Computed properties of Nb12Mo3W (I4/mmm)

Nb12Mo3W was derived from Nb3Mo (P4/mmm) by replacing 25% of the Mo by W in an ordered pattern.

r2SCAN: meta-GGA DFT (VASP), gave the structure
PBEsol: plane-wave DFT (VASP), relaxed for itself
SevenNet-l3i5: machine-learned potential, relaxed for itself
SOGGA: plane-wave DFT (VASP), relaxed for itself

Computing times, on virtual CPUs of a shared AMD EPYC server
Method | k-points | One run
r2SCAN (VASP) | 6×6×6 | 3.8 min on 16 CPUs
PBEsol (VASP) | 6×6×6 | 3.3 min on 8 CPUs
SOGGA (VASP) | 6×6×6 | 2.7 min on 12 CPUs
SevenNet-l3i5 | n/a | under 1 s on 1 CPU
One run is the wall time to compute the 16-atom cell from scratch, at fixed geometry with those k-points, plus any analysis of its bands, orbitals and charges, which differs between methods.

SOGGA is a GGA for solids, which keeps the gradient expansion to second order. The density of states is a broadened average over interpolated bands, and can be 20% or more from the value at the Fermi level itself.

Tetragonal, I4/mmm (No. 139), with a = 9.220 Å, c = 6.507 Å
Nb 8h (0.251, 0.251, 0), 16n (0, 0.250, 0.249)
W 2b (0, 0, 1/2)
Mo 4c (0, 1/2, 0), 2a (0, 0, 0)

Method | Formation energy (eV/atom) | Volume per atom (Å³) | Bulk modulus (GPa) | Density of states within 0.4 eV of E_F (states/eV per atom)
r2SCAN | −0.048 | 17.29 | n/a | 1.09
PBEsol | −0.051 | 16.84 | n/a | 1.09
SevenNet-l3i5 | −0.058 | 17.77 | 199 | n/a
SOGGA | −0.049 | 16.73 | n/a | 1.08

It has no band gap in r2SCAN, and the states at the Fermi level are mainly Nb d.

At 0 K, SevenNet-l3i5 finds no imaginary vibration in a supercell of 32 atoms.